Trigonal HfPt2S2Se4 from first principles

The starting structure is that of PtSe2 (P-3m1), with 1/3 of the Se replaced by S and 1/3 of the Pt replaced by Hf in one ordered arrangement.

The geometry is from HSE06+D3 (VASP, 450 eV cutoff) under symmetry constraints. Single-point runs followed with OFR2 (VASP) and r2SCAN (VASP). Values from r2SCAN+D3(BJ) (VASP) follow a separate relaxation.

Computing times, on virtual CPUs of a shared Intel Xeon server
Method | k-points | One run
HSE06+D3 (VASP) | 4×4×1 | 4.2 min on 6 CPUs
r2SCAN+D3(BJ) (VASP) | 10×10×2 | 5.3 min on 1 CPU
OFR2 (VASP) | 10×10×2 | 3.5 min on 1 CPU
r2SCAN (VASP) | 10×10×2 | 24 min on 1 CPU
sX-LDA (VASP) | 5×5×1 | 8.8 min on 6 CPUs
One run is the wall time to compute the 9-atom cell from scratch, at fixed geometry with those k-points, plus any analysis of its bands, orbitals and charges, which differs between methods. Semilocal runs correct the energies, forces and stresses of HSE06+D3 (VASP) for a coarse k-mesh, and a single run's time leaves them out.

Spin-orbit coupling is left out of the properties listed below, though the crystal holds Pt. The formation energy's elemental references include the S8 molecule. HSE06+D3 (VASP): In tests on layered crystals, this functional mostly had a layer's own lattice within 1%, but put the layers 2 to 3% too far apart. OFR2 is an orbital-free form of r2SCAN, made for metals, which takes the density's Laplacian in place of the kinetic energy density. OFR2 typically makes a semiconductor's gap 1.0 eV too narrow. The HSE06+D3 k-mesh is coarse, which can put its gap about 0.05 eV off.

Property | Method and value
Band gap (eV) | HSE06+D3 gives 0.77, r2SCAN+D3(BJ) gives 0.49, OFR2 gives 0.41, r2SCAN gives 0.53
Formation energy (eV/atom) | r2SCAN+D3(BJ) gives −0.872
Volume per atom (Å³) | HSE06+D3 gives 21.86, r2SCAN+D3(BJ) gives 21.80

In HSE06+D3 the gap is indirect; the conduction edge is mainly Hf d. Rev-vdW-DF2 in the program VASP disagrees on the band gap, giving 0.07 eV.

The crystal is trigonal (P3m1). Its primitive cell in POSCAR format:
HfPt2S2Se4
1.0
-1.8305 3.1705 0
-1.8305 -3.1705 0
0 0 16.9515
S Se Hf Pt
2 4 1 2
Direct
0.6667 0.3333 0.5748
0.3333 0.6667 0.3994
0.6667 0.3333 0.2547
0.3333 0.6667 0.0881
0.6667 0.3333 0.9335
0.3333 0.6667 0.7516
0 0 0.6565
0 0 0.011
0 0 0.3305